Computed properties of Be2Ge2P3Sb (C2)

This crystal was built from Be2Ge2P3As (C2) by replacing As by Sb.

We optimised the atoms and lattice with plane-wave HSE06 in our DFT code, keeping the symmetry. For comparison we relaxed it with r2SCAN (our DFT code), r2SCAN+rVV10+SOC (our DFT code) and the machine-learned potential PET-OMat-S.

Computing times, on virtual CPUs of a shared AMD EPYC server
Method | k-points | One run
HSE06 (our DFT code) | 5×5×5 | 92 s on 2 CPUs
HSE06 (VASP) | 3×3×3 | not given
r2SCAN (our DFT code) | 5×5×5 | 57 s on 1 CPU
r2SCAN+rVV10+SOC (our DFT code) | 5×5×5 | 2.1 min on 1 CPU
mBEEF (VASP) | 5×5×5 | not given
DD-r2SCANH (VASP) | 3×3×3 | not given
PET-OMat-S | n/a | under 1 s on 1 CPU
One run is the wall time to compute the 8-atom cell from scratch, at fixed geometry with those k-points, plus any analysis of its bands, orbitals and charges, which differs between methods. One run of DD-r2SCANH (VASP) leaves out the run for its permittivity. Semilocal runs correct the energies, forces and stresses of HSE06 (VASP) for a coarse k-mesh, and a single run's time leaves them out.

The formation energy's elemental references include orthorhombic P.

The crystal is monoclinic, C2 (No. 5), with a = 11.942 Å, b = 5.344 Å, c = 5.348 Å, β = 116.5°. Its sites are Be 4c (0.3661, 0.488, 0.139); P 2b (0, 0.788, 1/2), 4c (0.2504, 0.758, 0.228); Ge 4c (0.3702, 0.026, 0.605); Sb 2a (0, 0.222, 0). Be has 3 P at 2.16 to 2.20 and 1 Sb at 2.39 Å; Ge has 3 P at 2.33 to 2.36 and 1 Sb at 2.57 Å.

Property | HSE06 | r2SCAN | r2SCAN+rVV10+SOC | PET-OMat-S
Band gap (eV) | 1.04 | 0.64 | 0.54 | n/a
Formation energy (eV/atom) | −0.217 | −0.208 | −0.208 | −0.165
Volume per atom (Å³) | 19.10 | 19.22 | 19.06 | 19.58
Bulk modulus (GPa) | n/a | n/a | n/a | 71
Harmonic-mean electron mass (m_e) | n/a | 0.338 | 0.337 | n/a
Harmonic-mean hole mass (m_e) | n/a | 0.21 | 0.20 | n/a
Shear modulus (GPa) | n/a | n/a | n/a | 53

In HSE06 the gap is indirect; the valence edge is mainly Sb p and P p.

At 0 K, PBEsol in our DFT code finds no imaginary vibration at the zone centre.